Relaxed structures: SrHfSb2

Films of SrHfSb2 with (11-20) faces were cut to different thicknesses. Each has the bulk's composition, and bare surfaces. Indices refer to the conventional cell of the ordered crystal (R-3m). The in-plane lattice was held at the bulk's, and all atoms relaxed.

The (11-20) surface of SrHfSb2 (R-3m), 4.2 Å film, relaxed in r2SCAN (VASP):
8
Lattice="7.9504 -0.0277 0 -2.2882 7.066 0 0 0 15.1067" pbc="T T F"
Sb 1.746 1.428 6.266
Sb 3.916 5.61 6.266
Sr -1.144 3.533 6.418
Hf 3.975 -0.014 7.333
Hf 2.831 3.519 7.774
Sr 0 0 8.689
Sb 5.06 2.077 8.841
Sb 0.602 4.961 8.841

The (11-20) surface of SrHfSb2 (R-3m), 4.2 Å film, relaxed in PBEsol (VASP):
8
Lattice="7.8961 0 0 -2.2483 6.9429 0 0 0 15.1067" pbc="T T F"
Sb 1.715 1.396 6.275
Sb 3.933 5.546 6.275
Sr -1.124 3.471 6.416
Hf 3.948 0 7.331
Hf 2.824 3.471 7.776
Sr 0 0 8.691
Sb 5.057 2.075 8.832
Sb 0.591 4.868 8.832

The (11-20) surface of SrHfSb2 (R-3m), 6.3 Å film, relaxed in r2SCAN (VASP):
12
Lattice="7.9504 -0.0277 0 -2.2882 7.066 0 0 0 17.2133" pbc="T T F"
Sr -1.144 3.533 6.141
Sb 1.924 1.79 6.32
Sb 3.738 5.248 6.32
Hf 3.975 -0.014 7.083
Sr 0 0 8.607
Sb 5.351 1.981 8.607
Hf 2.831 3.519 8.607
Sb 0.312 5.057 8.607
Hf 3.975 -0.014 10.13
Sb 1.924 1.79 10.893
Sb 3.738 5.248 10.893
Sr -1.144 3.533 11.072

The (11-20) surface of SrHfSb2 (R-3m), 6.3 Å film, relaxed in PBEsol (VASP):
12
Lattice="7.8961 0 0 -2.2483 6.9429 0 0 0 17.2133" pbc="T T F"
Sr -1.124 3.471 6.143
Sb 1.932 1.828 6.319
Sb 3.716 5.115 6.319
Hf 3.948 0 7.136
Sr 0 0 8.607
Sb 5.356 1.992 8.607
Hf 2.824 3.471 8.607
Sb 0.292 4.951 8.607
Hf 3.948 0 10.077
Sb 1.932 1.828 10.894
Sb 3.716 5.115 10.894
Sr -1.124 3.471 11.07

The (11-20) surface of SrHfSb2 (R-3m), 8.4 Å film, relaxed in r2SCAN (VASP):
16
Lattice="7.9504 -0.0277 0 -2.2882 7.066 0 0 0 19.32" pbc="T T F"
Sb 1.907 1.706 6.219
Sb 3.755 5.332 6.219
Sr -1.144 3.533 6.384
Hf 3.975 -0.014 7.031
Sr 0 0 8.333
Hf 2.831 3.519 8.295
Sb 5.186 1.78 8.751
Sb 0.476 5.258 8.751
Sb 1.62 1.725 10.569
Sb 4.042 5.313 10.569
Hf 3.975 -0.014 11.025
Sr -1.144 3.533 10.987
Hf 2.831 3.519 12.289
Sr 0 0 12.936
Sb 4.899 1.799 13.101
Sb 0.763 5.239 13.101

The (11-20) surface of SrHfSb2 (R-3m), 8.4 Å film, relaxed in PBEsol (VASP):
16
Lattice="7.8961 0 0 -2.2483 6.9429 0 0 0 19.32" pbc="T T F"
Sb 1.897 1.705 6.257
Sb 3.751 5.238 6.257
Sr -1.124 3.471 6.45
Hf 3.948 0 7.077
Sr 0 0 8.331
Hf 2.824 3.471 8.351
Sb 5.174 1.768 8.795
Sb 0.474 5.175 8.795
Sb 1.598 1.703 10.525
Sb 4.05 5.24 10.525
Hf 3.948 0 10.969
Sr -1.124 3.471 10.989
Hf 2.824 3.471 12.243
Sr 0 0 12.87
Sb 4.875 1.766 13.063
Sb 0.772 5.176 13.063
